Trigonal La9CoNi2Bi3 from first principles

This crystal was modelled from La3CoBi (P4/mbm) by replacing 66.7% of the Co by Ni in an ordered pattern.

The geometry is from r2SCAN (VASP, 450 eV cutoff) under symmetry constraints. Single-point runs followed with N12 (VASP). Values from PBEsol (VASP) and the machine-learned potential MACE-MPA-0 follow a separate relaxation.

Computing times, on virtual CPUs of a shared Intel Xeon server
Method | k-points | One run
r2SCAN (VASP) | 5×5×3 | 5.8 min on 16 CPUs
PBEsol (VASP) | 5×5×3 | 2.3 min on 12 CPUs
N12 (VASP) | 5×5×3 | 11 min on 2 CPUs
MACE-MPA-0 | n/a | under 1 s on 1 CPU
One run is the wall time to compute the 15-atom cell from scratch, at fixed geometry with those k-points, plus any analysis of its bands, orbitals and charges, which differs between methods.

A machine-learned potential finds that this structure, once disturbed, distorts and gains at least 21 meV per atom. The properties listed below are for a state with no moment on Co or Ni. N12 is a nonseparable gradient functional of the Minnesota family, fitted to molecules and solids. The density of states is a broadened average over interpolated bands, and can be 20% or more from the value at the Fermi level itself.

data_La9CoNi2Bi3
_symmetry_space_group_name_H-M 'P-3m1'
_symmetry_Int_Tables_number 164
_cell_length_a 7.62
_cell_length_b 7.62
_cell_length_c 9.349
_cell_angle_alpha 90
_cell_angle_beta 90
_cell_angle_gamma 120
loop_
_atom_site_label
_atom_site_fract_x
_atom_site_fract_y
_atom_site_fract_z
Ni1 0.3333 0.6667 0.1689
Co1 0 0 0.5
La1 0 0.5 0
La2 0.1661 0.3322 0.3388
Bi1 0.6667 0.3333 0.3318
Bi2 0 0 0

Formation energy (eV/atom): r2SCAN gives −0.542, PBEsol gives −0.451, MACE-MPA-0 gives −0.493
Volume per atom (Å³): r2SCAN gives 31.34, PBEsol gives 29.85, MACE-MPA-0 gives 30.53
Density of states within 0.4 eV of E_F (states/eV per atom): r2SCAN gives 0.99, PBEsol gives 1.07, N12 gives 1.26

It has no band gap in r2SCAN.

At 0 K, MACE-MPA-0 finds a vibration that is very soft or unstable.